Crystal record: HfTaSe2Te2 (P2/m)

The starting structure is that of HfSe2 (P-3m1), with half of the Hf replaced by Ta and half of the Se replaced by Te in one ordered arrangement.

Method
Our DFT code relaxed the cell in r2SCAN+D3(BJ), with our DFT code's soft PAW datasets, plane waves to 500 eV, Gaussian smearing of 0.1 eV. A copy was also relaxed with rVV10 (our DFT code).

Computing times, on virtual CPUs of a shared AMD EPYC server
Method | k-points | One run
r2SCAN+D3(BJ) (our DFT code) | 6×10×6 | 2.4 min on 1 CPU
r2SCAN+D3(BJ) (GPAW) | 6×10×6 | not given
rVV10 (our DFT code) | 6×10×6 | 90 s on 1 CPU
r2SCAN+rVV10+SOC (our DFT code) | 6×10×6 | 77 s on 4 CPUs
rMGGAC (VASP) | 6×10×6 | not given
HSEsol (our DFT code) | 6×10×6 | 89 s on 8 CPUs
HSE06+D3(BJ) (our DFT code) | 6×10×6 | 76 s on 8 CPUs
One run is the wall time to compute the 6-atom cell from scratch, at fixed geometry with those k-points, plus any analysis of its bands, orbitals and charges, which differs between methods.

The density of states is a broadened average over interpolated bands, and can be 20% or more from the value at the Fermi level itself.

Structure
The crystal is monoclinic (P2/m). Its primitive cell in JSON:
{"lattice_angstrom": [[-0.1673, 0.0, -6.4263], [0.0, 3.6964, 0.0], [6.6096, 0.0, 0.1632]], "species": ["Se", "Se", "Te", "Te", "Hf", "Ta"], "fractional": [[0.3149, 0.0, 0.7654], [0.6851, 0.0, 0.2346], [0.1752, 0.5, 0.2782], [0.8248, 0.5, 0.7218], [0.5, 0.5, 0.0], [0.0, 0.0, 0.0]]}

Stability
At 0 K, rVV10 finds no imaginary vibration at the zone centre.

Properties
Formation energy (eV/atom): r2SCAN+D3(BJ) gives −0.933, rVV10 gives −0.729
Volume per atom (Å³): r2SCAN+D3(BJ) gives 26.15, rVV10 gives 26.91
Bulk modulus (GPa): rVV10 gives 35
Density of states at E_F (states/eV per atom): r2SCAN+D3(BJ) gives 0.42, rVV10 gives 0.47
Shear modulus (GPa): rVV10 gives 22
Highest phonon at Γ (cm⁻¹): rVV10 gives 210

It has no band gap in r2SCAN+D3(BJ), and the states at the Fermi level are mainly Ta d and Hf d. It has none in HSEsol or HSE06+D3(BJ) either.